Crystal record: W4N3 (Cmmm)

W4N3 was derived from Ti4N3 (Cmmm) by replacing Ti by W.

VASP relaxed the cell in r2SCAN, with PBE PAW potentials (N, W_sv), a 520 eV cutoff, Gaussian smearing of 0.1 eV. That geometry also served for the hybrid HSE06 (VASP) and RPA@r2SCAN (VASP). A copy was also relaxed with PBEsol (VASP).

Computing times, on virtual CPUs of a shared AMD EPYC server
Method | k-points | One run
r2SCAN (VASP) | 7×7×12 | not given
r2SCAN (GPAW) | 7×7×12 | 4.9 min on 8 CPUs
PBEsol (VASP) | 7×7×12 | not given
r2SCAN-L (VASP) | 7×7×12 | not given
HSE06 (VASP) | 6×6×10 | not given
RPA@r2SCAN (VASP) | n/a | not given
One run is the wall time to compute the 7-atom cell from scratch, at fixed geometry with those k-points, plus any analysis of its bands, orbitals and charges, which differs between methods. HSE06 (VASP) takes its exact exchange from every second k-point along each axis. The RPA's time for a cell covers about twenty starts of its program, on the primitive cell and several k-meshes, which count as one run.

A machine-learned potential finds that this structure, once disturbed, distorts and gains at least 9 meV per atom. The RPA's numerical error is about 5 meV per atom in a crystal with a clear gap and 15 in one without, or at times three times that, so it doesn't resolve smaller differences. HSE06 tends to make a metal's bands too wide and its moments too large, so a GGA is often nearer to measurement. The density of states is a broadened average over interpolated bands, and can be 20% or more from the value at the Fermi level itself.

Formation energy (eV/atom): r2SCAN gives −0.143, PBEsol gives −0.236, RPA@r2SCAN gives −0.088
Volume per atom (Å³): r2SCAN gives 11.12, PBEsol gives 10.93
Density of states at E_F (states/eV per atom): r2SCAN gives 0.34, HSE06 gives 0.23, PBEsol gives 0.39

It has no band gap in r2SCAN, and the states at the Fermi level are mainly W d. It has none in HSE06 either. Local-orbital PBEsol in the program SIESTA disagrees on the formation energy, giving −0.419 eV/atom.

At 0 K, the machine-learned potential PET-MAD-S 1.6 finds it unstable, with imaginary vibration in a supercell of 56 atoms (down to 229i cm⁻¹).

Orthorhombic, Cmmm (No. 65), with a = 6.117 Å, b = 8.544 Å, c = 2.980 Å
N 2c (0, 1/2, 1/2), 4e (1/4, 1/4, 0)
W 4g (0.216, 0, 0), 4j (0, 0.225, 1/2)